Relaxed structures: BiFeO3

In BiFeO3, every Bi atom was replaced by Sc, Ti, Sb or La. Each began in the structure of BiFeO3, and the atoms and the lattice relaxed within its symmetry.

BiFeO3 (Pm), spin-polarized, not the ground state, relaxed in r2SCAN (our DFT code):
{"group": "Pm", "cell": {"a": 3.829, "b": 3.689, "c": 4.858, "beta": 93.79}, "sites": [["Bi", "1a", 0.0117, 0, 0.9981], ["Fe", "1b", 0.5791, 0.5, 0.4248], ["O", "1a", 0.5817, 0, 0.2691], ["O", "1b", 0.0765, 0.5, 0.2847], ["O", "1b", 0.6337, 0.5, 0.7996]]}

BiFeO3 (Pm), spin-polarized, not the ground state, relaxed in PBEsol (our DFT code):
{"group": "Pm", "cell": {"a": 3.788, "b": 3.672, "c": 4.824, "beta": 93.65}, "sites": [["Bi", "1a", 0.0161, 0, 0.9935], ["Fe", "1b", 0.58, 0.5, 0.4226], ["O", "1a", 0.5785, 0, 0.271], ["O", "1b", 0.0759, 0.5, 0.2883], ["O", "1b", 0.6321, 0.5, 0.8008]]}

BiFeO3 (Pm), spin-polarized, not the ground state, relaxed in TM (VASP):
{"group": "Pm", "cell": {"a": 3.768, "b": 3.723, "c": 4.761, "beta": 91.67}, "sites": [["Bi", "1a", 0.0411, 0, 0.9887], ["Fe", "1b", 0.5773, 0.5, 0.4271], ["O", "1a", 0.5782, 0, 0.2722], ["O", "1b", 0.0764, 0.5, 0.2775], ["O", "1b", 0.6096, 0.5, 0.8107]]}

BiFeO3 (Pm), spin-polarized, not the ground state, relaxed in HSE06 (our DFT code):
{"group": "Pm", "cell": {"a": 3.854, "b": 3.674, "c": 4.892, "beta": 94.7}, "sites": [["Bi", "1a", 0.001, 0, 0.0018], ["Fe", "1b", 0.5801, 0.5, 0.4233], ["O", "1a", 0.583, 0, 0.2682], ["O", "1b", 0.0765, 0.5, 0.2873], ["O", "1b", 0.642, 0.5, 0.7956]]}

BiFeO3 (Pm), spin-polarized, not the ground state, relaxed in HSEsol (our DFT code):
{"group": "Pm", "cell": {"a": 3.789, "b": 3.653, "c": 4.796, "beta": 93.69}, "sites": [["Bi", "1a", 0.0111, 0, 0.9965], ["Fe", "1b", 0.5791, 0.5, 0.4241], ["O", "1a", 0.5822, 0, 0.2696], ["O", "1b", 0.0764, 0.5, 0.2845], ["O", "1b", 0.6339, 0.5, 0.8015]]}

ScFeO3 (Amm2), spin-polarized, not the ground state, relaxed in TM (VASP):
{"group": "Amm2", "cell": {"a": 3.283, "b": 3.96, "c": 9.875}, "sites": [["Fe", "2b", 0.5, 0, 0.1922], ["O", "2a", 0, 0, 0.3075], ["O", "2b", 0.5, 0, 0.0051], ["O", "2b", 0.5, 0, 0.7273], ["Sc", "2a", 0, 0, 0.8744]]}

ScFeO3 (Amm2), spin-polarized, not the ground state, relaxed in HSE06 (our DFT code):
{"group": "Amm2", "cell": {"a": 3.277, "b": 3.959, "c": 9.902}, "sites": [["Fe", "2b", 0.5, 0, 0.1908], ["O", "2a", 0, 0, 0.3033], ["O", "2b", 0.5, 0, 0.0055], ["O", "2b", 0.5, 0, 0.7338], ["Sc", "2a", 0, 0, 0.873]]}

ScFeO3 (Amm2), spin-polarized, not the ground state, relaxed in HSEsol (our DFT code):
{"group": "Amm2", "cell": {"a": 3.252, "b": 3.927, "c": 9.831}, "sites": [["Fe", "2b", 0.5, 0, 0.1909], ["O", "2a", 0, 0, 0.3036], ["O", "2b", 0.5, 0, 0.0054], ["O", "2b", 0.5, 0, 0.7333], ["Sc", "2a", 0, 0, 0.8733]]}

TiFeO3 (Amm2), spin-polarized, relaxed in TM (VASP):
{"group": "Amm2", "cell": {"a": 2.989, "b": 3.849, "c": 10.14}, "sites": [["Fe", "2b", 0.5, 0, 0.1786], ["O", "2a", 0, 0, 0.3393], ["O", "2b", 0.5, 0, 0.7284], ["O", "2b", 0.5, 0, 0.9901], ["Ti", "2a", 0, 0, 0.87]]}

TiFeO3 (Amm2), spin-polarized, relaxed in HSE06 (our DFT code):
{"group": "Amm2", "cell": {"a": 3.024, "b": 3.77, "c": 10.312}, "sites": [["Fe", "2b", 0.5, 0, 0.1758], ["O", "2a", 0, 0, 0.3391], ["O", "2b", 0.5, 0, 0.734], ["O", "2b", 0.5, 0, 0.986], ["Ti", "2a", 0, 0, 0.8715]]}

TiFeO3 (Amm2), spin-polarized, relaxed in HSEsol (our DFT code):
{"group": "Amm2", "cell": {"a": 2.999, "b": 3.749, "c": 10.213}, "sites": [["Fe", "2b", 0.5, 0, 0.1762], ["O", "2a", 0, 0, 0.3384], ["O", "2b", 0.5, 0, 0.7338], ["O", "2b", 0.5, 0, 0.9865], ["Ti", "2a", 0, 0, 0.8716]]}

SbFeO3 (Pm), spin-polarized, not the ground state, unstable to distortion according to a learned potential, relaxed in PBEsol (our DFT code):
{"group": "Pm", "cell": {"a": 3.935, "b": 3.515, "c": 4.867, "beta": 96.03}, "sites": [["Fe", "1b", 0.573, 0.5, 0.4274], ["O", "1a", 0.591, 0, 0.2534], ["O", "1b", 0.0791, 0.5, 0.2871], ["O", "1b", 0.6612, 0.5, 0.8017], ["Sb", "1a", 0.9783, 0, 0.0066]]}

SbFeO3 (Pm), spin-polarized, not the ground state, unstable to distortion according to a learned potential, relaxed in TM (VASP):
{"group": "Pm", "cell": {"a": 3.917, "b": 3.534, "c": 4.773, "beta": 94.29}, "sites": [["Fe", "1b", 0.5703, 0.5, 0.429], ["O", "1a", 0.5915, 0, 0.2543], ["O", "1b", 0.0777, 0.5, 0.2818], ["O", "1b", 0.6571, 0.5, 0.8122], ["Sb", "1a", 0.986, 0, 0.9988]]}

SbFeO3 (Pm), spin-polarized, not the ground state, unstable to distortion according to a learned potential, relaxed in HSE06 (our DFT code):
{"group": "Pm", "cell": {"a": 4.054, "b": 3.511, "c": 4.804, "beta": 96.67}, "sites": [["Fe", "1b", 0.5638, 0.5, 0.4223], ["O", "1a", 0.6077, 0, 0.2594], ["O", "1b", 0.0866, 0.5, 0.2866], ["O", "1b", 0.6593, 0.5, 0.8033], ["Sb", "1a", 0.9653, 0, 0.0045]]}

SbFeO3 (Pm), spin-polarized, not the ground state, unstable to distortion according to a learned potential, relaxed in HSEsol (our DFT code):
{"group": "Pm", "cell": {"a": 3.93, "b": 3.508, "c": 4.744, "beta": 95.39}, "sites": [["Fe", "1b", 0.5699, 0.5, 0.4243], ["O", "1a", 0.6005, 0, 0.2595], ["O", "1b", 0.0811, 0.5, 0.2844], ["O", "1b", 0.6574, 0.5, 0.8069], ["Sb", "1a", 0.9737, 0, 0.001]]}

LaFeO3 (Pm-3m), spin-polarized, unstable to distortion according to a learned potential, relaxed in HSE06 (our DFT code):
{"group": "Pm-3m", "cell": {"a": 3.92}, "sites": [["Fe", "1a", 0, 0, 0], ["La", "1b", 0.5, 0.5, 0.5], ["O", "3d", 0, 0, 0.5]]}

LaFeO3 (Pm-3m), spin-polarized, unstable to distortion according to a learned potential, relaxed in HSEsol (our DFT code):
{"group": "Pm-3m", "cell": {"a": 3.887}, "sites": [["Fe", "1a", 0, 0, 0], ["La", "1b", 0.5, 0.5, 0.5], ["O", "3d", 0, 0, 0.5]]}
